Relaxed structures: TaCo3

In TaCo3, one Co atom in 18 was replaced by Ni, Cu or Rh. All runs used one cell of 24 atoms, in which the atoms and the lattice relaxed.

Ni substituting for Co in TaCo3 (P63/mmc), 1 in 18, relaxed in r2SCAN:
24
Lattice="5.1246 0 4.1185 -2.5624 4.4219 4.1186 -2.5624 -4.4219 4.1186" pbc="T T T"
Co -1.211 -0.7 3.086
Co 1.214 -0.696 3.085
Co 0.001 1.399 3.09
Co -1.35 -3.721 5.146
Ta -2.576 -1.466 5.148
Ta 2.576 -1.466 5.148
Ni 0 -1.404 5.148
Co -1.216 0.701 5.146
Co 3.915 0.701 5.147
Co -2.559 3.022 5.143
Ta 0 2.954 5.148
Co 1.216 0.701 5.15
Ta -0.001 -2.959 7.225
Co 2.562 -3.024 7.207
Co -3.913 -0.7 7.207
Co -1.214 -0.696 7.211
Co 1.211 -0.7 7.211
Co -0.002 1.399 7.207
Ta -2.561 1.463 7.19
Ta 2.562 1.467 7.207
Co 1.351 3.722 7.208
Co -0.004 -1.4 9.271
Co -1.213 0.701 9.269
Co 1.21 0.701 9.267

Ni substituting for Co in TaCo3 (P63/mmc), 1 in 18, relaxed in PBEsol:
24
Lattice="5.1148 0 4.1039 -2.5574 4.4099 4.1039 -2.5574 -4.4099 4.1039" pbc="T T T"
Co -1.209 -0.7 3.074
Co 1.212 -0.696 3.074
Co 0.001 1.397 3.079
Co -1.347 -3.709 5.127
Ta -2.571 -1.46 5.131
Ta 2.571 -1.46 5.129
Ni 0 -1.402 5.13
Co -1.214 0.701 5.128
Co 1.214 0.701 5.132
Co 3.907 0.7 5.129
Ta 0 2.948 5.13
Co -2.554 3.012 5.126
Ta -0.001 -2.953 7.199
Co 2.557 -3.014 7.182
Co -3.905 -0.699 7.182
Co -1.212 -0.696 7.186
Co 1.209 -0.7 7.186
Co -0.001 1.397 7.181
Ta -2.556 1.457 7.165
Ta 2.557 1.461 7.182
Co 1.348 3.711 7.182
Co -0.003 -1.397 9.238
Co -1.211 0.701 9.237
Co 1.207 0.7 9.235

Cu substituting for Co in TaCo3 (P63/mmc), 1 in 18, relaxed in r2SCAN:
24
Lattice="5.143 0 4.1256 -2.5712 4.4172 4.1252 -2.5712 -4.4172 4.1252" pbc="T T T"
Co -1.216 -0.705 3.083
Co 1.221 -0.7 3.081
Co 0.005 1.396 3.098
Co -1.358 -3.709 5.148
Co -2.564 3.017 5.147
Ta -2.608 -1.453 5.159
Ta 2.609 -1.453 5.154
Cu 0 -1.407 5.157
Co -1.224 0.708 5.15
Co 1.225 0.708 5.163
Co 3.935 0.707 5.154
Ta 0 2.962 5.157
Co 2.572 -3.017 7.22
Co -3.928 -0.701 7.221
Co -1.22 -0.7 7.233
Co 1.216 -0.705 7.231
Ta -2.569 1.443 7.175
Co -0.004 1.396 7.215
Ta 2.572 1.458 7.22
Co 1.358 3.716 7.218
Ta -0.002 -2.974 7.263
Co -0.006 -1.4 9.291
Co -1.213 0.708 9.29
Co 1.208 0.707 9.285

Cu substituting for Co in TaCo3 (P63/mmc), 1 in 18, relaxed in PBEsol:
24
Lattice="5.1298 0 4.1093 -2.5648 4.406 4.1092 -2.5648 -4.406 4.1092" pbc="T T T"
Co -1.214 -0.704 3.071
Co 1.217 -0.698 3.069
Co 0.003 1.394 3.087
Co -1.353 -3.698 5.128
Ta -2.601 -1.45 5.14
Cu 0 -1.405 5.137
Ta 2.601 -1.45 5.133
Co -1.221 0.707 5.13
Co 1.222 0.707 5.143
Co 3.925 0.705 5.134
Co -2.558 3.008 5.129
Ta 0 2.954 5.137
Ta -2.562 1.439 7.147
Ta -0.002 -2.967 7.235
Co 2.565 -3.009 7.191
Co -3.918 -0.7 7.192
Co -1.217 -0.698 7.204
Co 1.214 -0.704 7.202
Co -0.003 1.394 7.186
Ta 2.565 1.454 7.191
Co 1.353 3.706 7.19
Co 1.205 0.705 9.249
Co -0.006 -1.398 9.254
Co -1.212 0.708 9.254

Rh substituting for Co in TaCo3 (P63/mmc), 1 in 18, relaxed in r2SCAN:
24
Lattice="5.1433 0 4.1363 -2.5717 4.4483 4.1364 -2.5717 -4.4483 4.1364" pbc="T T T"
Co -1.233 -0.692 3.075
Co 1.235 -0.697 3.074
Co 0.003 1.405 3.099
Co -1.362 -3.76 5.168
Ta -2.616 -1.483 5.176
Ta 2.616 -1.483 5.165
Rh 0 -1.425 5.17
Co -1.235 0.729 5.164
Co 1.235 0.729 5.177
Co 3.934 0.703 5.174
Co -2.566 3.046 5.165
Ta 0 2.965 5.17
Co 2.572 -3.04 7.239
Co -3.932 -0.701 7.239
Co -0.003 1.405 7.242
Ta -2.576 1.457 7.202
Ta 2.572 1.488 7.239
Co 1.36 3.748 7.238
Ta 0.004 -2.991 7.275
Co -1.235 -0.697 7.267
Co 1.233 -0.692 7.266
Co -0.006 -1.402 9.312
Co -1.21 0.688 9.31
Co 1.209 0.703 9.304

Rh substituting for Co in TaCo3 (P63/mmc), 1 in 18, relaxed in PBEsol:
24
Lattice="5.1322 0 4.1209 -2.5664 4.4327 4.1213 -2.5664 -4.4327 4.1213" pbc="T T T"
Co -1.231 -0.693 3.065
Co 1.231 -0.699 3.064
Co 0.002 1.402 3.088
Co -1.36 -3.743 5.149
Ta 2.609 -1.475 5.146
Co -1.233 0.728 5.145
Co -2.561 3.033 5.147
Ta -2.61 -1.475 5.157
Rh 0 -1.42 5.151
Co 1.232 0.728 5.157
Co 3.926 0.702 5.155
Ta 0 2.959 5.151
Ta 0.004 -2.984 7.247
Co 2.566 -3.027 7.212
Co -3.925 -0.7 7.213
Co -1.232 -0.699 7.239
Co 1.23 -0.693 7.237
Ta -2.571 1.449 7.178
Co -0.003 1.402 7.214
Ta 2.566 1.478 7.212
Co 1.358 3.732 7.211
Co -0.006 -1.399 9.277
Co -1.207 0.69 9.275
Co 1.206 0.702 9.269
